Relaxed structures: In2Ga2AlP5

Films of In2Ga2AlP5 with (010) faces were cut to different thicknesses. Each has the bulk's composition, and bare surfaces. Indices refer to the conventional cell of the ordered crystal (Cm). The in-plane lattice was held at the bulk's, and all atoms relaxed.

In2Ga2AlP5 (Cm), relaxed in PBEsol (VASP):
{"group": "Cm", "cell": {"a": 13.176, "b": 3.966, "c": 9.725, "beta": 119.48}, "sites": [["Al", "2a", 0.2998, 0.5, 0.1942], ["Ga", "2a", 0.0992, 0.5, 0.4063], ["Ga", "2a", 0.2011, 0, 0.7997], ["In", "2a", 0.004, 0, 0.0107], ["In", "2a", 0.3975, 0, 0.5907], ["P", "2a", 0.0008, 0, 0.2699], ["P", "2a", 0.1093, 0.5, 0.6558], ["P", "2a", 0.2096, 0, 0.0486], ["P", "2a", 0.2852, 0.5, 0.4267], ["P", "2a", 0.3935, 0, 0.8474]]}

The (010) surface of In2Ga2AlP5 (Cm), 4.0 Å film, relaxed in PBEsol (VASP):
20
Lattice="11.9189 0.0001 0 -2.6448 9.3587 0 0 0 14.9833" pbc="T T F"
P -1.072 8.884 6.134
P 2.8 3.112 6.303
P 9.326 4.989 6.349
P 4.175 7.102 6.282
P 8.322 1.288 6.363
Ga 3.082 0.964 7.144
In -0.85 6.605 7.157
Al 5.783 8.486 7.248
Ga 9.747 2.899 7.266
In 4.397 4.802 7.263
In 11.679 0.123 7.72
Al 1.146 3.807 7.735
Ga 2.465 7.579 7.717
In 6.432 1.926 7.827
Ga 7.719 5.644 7.84
P 4.689 0.31 8.634
P 1.041 5.968 8.621
P -0.462 2.423 8.701
P 7.437 7.792 8.68
P 6.21 4.204 8.85

The (010) surface of In2Ga2AlP5 (Cm), 5.9 Å film, relaxed in PBEsol (VASP):
30
Lattice="11.9189 0.0001 0 -2.6448 9.3587 0 0 0 16.9666" pbc="T T F"
P 8.109 1.339 6.229
P -1.263 8.963 6.188
P 2.533 3.176 6.344
P 9.159 5.061 6.338
P 3.931 7.229 6.333
In 4.39 4.805 6.796
In -0.796 6.574 6.788
Ga 3.089 0.993 6.889
Ga 9.718 2.871 6.886
Al 5.804 8.498 6.904
P 4.714 0.36 8.483
In 6.878 1.741 8.483
P -0.53 2.413 8.483
Al 1.542 3.636 8.483
P 6.196 4.191 8.483
Ga 8.175 5.49 8.483
P 1.013 5.966 8.483
Ga 2.882 7.466 8.483
P 7.425 7.793 8.483
In -2.435 9.325 8.483
Ga 3.089 0.993 10.078
Ga 9.718 2.871 10.081
Al 5.804 8.498 10.062
In 4.39 4.805 10.17
In -0.796 6.574 10.178
P 2.533 3.176 10.622
P 9.159 5.061 10.628
P 3.931 7.229 10.634
P 8.109 1.339 10.737
P -1.263 8.963 10.779

The (010) surface of In2Ga2AlP5 (Cm), 7.9 Å film, relaxed in PBEsol (VASP):
40
Lattice="11.9189 0.0001 0 -2.6448 9.3587 0 0 0 18.9499" pbc="T T F"
P 8.149 1.339 6.215
P -1.252 8.964 6.151
P 2.542 3.167 6.339
P 9.148 5.066 6.341
P 3.907 7.23 6.321
In 4.332 4.832 6.926
In -0.858 6.599 6.9
Ga 3.042 0.997 6.988
Ga 9.681 2.902 7.002
Al 5.731 8.514 7.007
In 0.092 0.005 8.312
In 6.789 1.772 8.326
Al 1.475 3.655 8.387
Ga 8.072 5.547 8.386
Ga 2.769 7.492 8.376
P 4.659 0.381 8.544
P 6.146 4.208 8.529
P 0.953 5.97 8.514
P 7.346 7.816 8.545
P -0.578 2.45 8.569
P 8.234 1.291 10.436
P 2.709 3.137 10.405
P 9.297 5.06 10.405
P 4.059 7.13 10.381
P -1.136 8.888 10.421
Ga 3.435 0.867 10.564
Ga 10.051 2.813 10.574
In 4.729 4.684 10.638
In -0.493 6.452 10.624
Al 6.112 8.335 10.563
Al 1.094 3.835 11.943
Ga 2.4 7.582 11.948
In 11.614 0.152 12.024
In 6.424 1.92 12.049
Ga 7.679 5.677 11.962
P 4.511 0.387 12.609
P 11.189 2.551 12.628
P 7.179 7.846 12.61
P 0.867 6.018 12.734
P 6.029 4.284 12.798
